Relaxed structures: TiTaC

In TiTaC, every Ta atom was replaced by V, Nb or Mo. Each began in the structure of TiTaC, and the atoms and the lattice relaxed within its symmetry.

TiMoC (R3m), held on the lattice of TiTaC, relaxed in r2SCAN:
{"group": "R3m", "cell": {"a": 3.101, "c": 14.611}, "sites": [["C", "3a", 0, 0, 0.4994], ["Mo", "3a", 0, 0, 0.7545], ["Ti", "3a", 0, 0, 0.2461]]}

TiMoC (R3m), held on the lattice of TiTaC, relaxed in PBEsol:
{"group": "R3m", "cell": {"a": 3.084, "c": 14.477}, "sites": [["C", "3a", 0, 0, 0.4994], ["Mo", "3a", 0, 0, 0.7545], ["Ti", "3a", 0, 0, 0.2461]]}
